Relaxed structures: Rh4CoNi5

Films of Rh4CoNi5 were cut with (100) or (110) faces. Each has the bulk's composition, and bare surfaces. Indices refer to the conventional cell of the ordered crystal (C2/m). The in-plane lattice was held at the bulk's, and all atoms relaxed.

Rh4CoNi5 (C2/m), spin-polarized, relaxed in PBEsol:
{"group": "C2/m", "cell": {"a": 13.071, "b": 3.627, "c": 5.091, "beta": 102.69}, "sites": [["Co", "2a", 0, 0, 0], ["Ni", "2c", 0, 0, 0.5], ["Ni", "4i", 0.0974, 0.5, 0.7991], ["Ni", "4i", 0.1993, 0, 0.6008], ["Rh", "4i", 0.0975, 0.5, 0.3046], ["Rh", "4i", 0.1994, 0, 0.101]]}

The (100) surface of Rh4CoNi5 (C2/m), 12.8 Å film, spin-polarized, relaxed in r2SCAN:
20
Lattice="3.6651 0 0 0 5.1375 0 0 0 24.4636" pbc="T T F"
Rh 1.833 1.303 6.516
Ni 1.833 3.957 6.641
Ni 0 0.09 7.729
Rh 0 2.696 7.734
Co 1.833 1.424 9.001
Ni 1.833 3.999 9.028
Rh 0 0.173 10.258
Ni 0 2.784 10.279
Rh 1.833 1.522 11.57
Ni 1.833 4.096 11.592
Ni 0 0.243 12.872
Rh 0 2.818 12.893
Ni 1.833 1.556 14.184
Rh 1.833 4.166 14.206
Ni 0 0.34 15.435
Co 0 2.915 15.462
Rh 1.833 1.643 16.729
Ni 1.833 4.25 16.734
Ni 0 0.383 17.823
Rh 0 3.036 17.947

The (100) surface of Rh4CoNi5 (C2/m), 12.8 Å film, spin-polarized, relaxed in PBEsol:
20
Lattice="3.6274 0 0 0 5.0907 0 0 0 24.4636" pbc="T T F"
Rh 1.814 1.369 6.567
Ni 1.814 3.997 6.66
Rh 0 2.718 7.738
Ni 0 0.14 7.787
Co 1.814 1.436 9.042
Ni 1.814 3.977 9.06
Rh 0 0.161 10.295
Ni 0 2.728 10.263
Rh 1.814 1.489 11.59
Ni 1.814 4.032 11.577
Ni 0 0.268 12.887
Rh 0 2.811 12.873
Ni 1.814 1.572 14.2
Rh 1.814 4.139 14.169
Ni 0 0.323 15.404
Co 0 2.864 15.421
Rh 1.814 1.582 16.726
Ni 1.814 4.16 16.676
Ni 0 0.303 17.804
Rh 0 2.931 17.896

The (110) surface of Rh4CoNi5 (C2/m), 10.5 Å film, spin-polarized, relaxed in r2SCAN:
30
Lattice="5.1375 -0.0033 0 -1.4508 6.6955 0 0 0 22.7856" pbc="T T F"
Rh 2.415 5.96 6.532
Ni -0.107 6.054 6.681
Rh -0.088 3.437 7.141
Ni 2.485 3.519 7.289
Co 0.004 1.01 7.844
Ni 2.613 1.051 7.813
Ni 1.183 5.204 8.572
Rh 3.769 5.202 8.593
Rh 1.249 2.677 9.263
Ni 3.791 2.74 9.283
Rh 3.878 0.325 9.936
Ni 1.364 0.281 9.972
Rh -0.073 4.458 10.734
Ni 2.482 4.469 10.721
Co -0.001 2.003 11.393
Ni 2.567 2.001 11.393
Ni 1.202 6.229 12.065
Rh 3.757 6.24 12.052
Rh 1.256 3.677 12.85
Ni 3.771 3.721 12.814
Ni 1.344 1.263 13.503
Rh 3.886 1.326 13.523
Rh -0.085 5.496 14.193
Ni 2.501 5.494 14.213
Co -0.007 2.996 14.941
Ni 2.521 2.952 14.973
Ni 2.65 0.483 15.497
Rh 0.086 0.569 15.644
Ni 3.791 4.644 16.104
Rh 1.269 4.738 16.253

The (110) surface of Rh4CoNi5 (C2/m), 10.5 Å film, spin-polarized, relaxed in PBEsol:
30
Lattice="5.0907 -0.0009 0 -1.4345 6.6292 0 0 0 22.7856" pbc="T T F"
Rh 2.405 5.923 6.583
Ni -0.103 5.968 6.717
Rh -0.063 3.429 7.201
Ni 2.47 3.481 7.303
Ni 2.576 1.045 7.842
Co 0.016 1.007 7.892
Rh 3.723 5.148 8.625
Ni 1.177 5.169 8.618
Rh 1.254 2.667 9.289
Ni 3.782 2.678 9.312
Ni 1.318 0.291 9.972
Rh 3.829 0.3 9.959
Rh -0.056 4.423 10.721
Ni 2.474 4.419 10.708
Co 0 1.983 11.393
Ni 2.545 1.983 11.393
Ni 1.182 6.176 12.078
Rh 3.711 6.172 12.064
Rh 1.261 3.666 12.826
Ni 3.772 3.675 12.814
Ni 1.308 1.288 13.474
Rh 3.836 1.298 13.496
Rh -0.068 5.447 14.161
Ni 2.479 5.426 14.168
Ni 2.514 2.921 14.943
Co -0.017 2.96 14.893
Ni 2.62 0.485 15.483
Rh 0.062 0.538 15.584
Ni 3.759 4.627 16.069
Rh 1.251 4.672 16.202
